TaZr2N3 (I4/mmm)

This crystal was built from TaNb2N3 (I4/mmm; itself made from NbN by substitution) by replacing Nb by Zr.

Method
The geometry is from r2SCAN (VASP, 520 eV cutoff) under symmetry constraints. Values from PBEsol (VASP) and the machine-learned potential PET-OMat-S follow a separate relaxation.

Computing times, on virtual CPUs of a shared server
Method | k-points | One run
r2SCAN (VASP) | 12×12×12 | not given
r2SCAN (GPAW) | 12×12×12 | 33 min on 8 CPUs
PBEsol (VASP) | 12×12×12 | not given
PET-OMat-S | n/a | under 1 s on 1 CPU
One run is the wall time to compute the 6-atom cell from scratch, at fixed geometry with those k-points, plus any analysis of its bands, orbitals and charges, which differs between methods.

A machine-learned potential finds that this structure, once disturbed, distorts and gains at least 7 meV per atom. The density of states is a broadened average over interpolated bands, and can be 20% or more from the value at the Fermi level itself.

Structure
data_TaZr2N3
_symmetry_space_group_name_H-M 'I4/mmm'
_symmetry_Int_Tables_number 139
_cell_length_a 3.2
_cell_length_b 3.2
_cell_length_c 13.56
_cell_angle_alpha 90
_cell_angle_beta 90
_cell_angle_gamma 90
loop_
_atom_site_label
_atom_site_fract_x
_atom_site_fract_y
_atom_site_fract_z
N1 0 0 0.3346
N2 0 0 0
Zr1 0 0 0.1638
Ta1 0 0 0.5

Properties
Formation energy (eV/atom): r2SCAN gives −1.642, PBEsol gives −1.664, PET-OMat-S gives −1.508
Volume per atom (Å³): r2SCAN gives 11.57, PBEsol gives 11.33, PET-OMat-S gives 11.66
Bulk modulus (GPa): PET-OMat-S gives 263
Density of states at E_F (states/eV per atom): r2SCAN gives 0.35, PBEsol gives 0.35

It has no band gap in r2SCAN, and the states at the Fermi level are mainly Zr d and Ta d.

Stability
At 0 K, PET-OMat-S finds it unstable, with imaginary vibration in a supercell of 24 atoms (down to 120i cm⁻¹).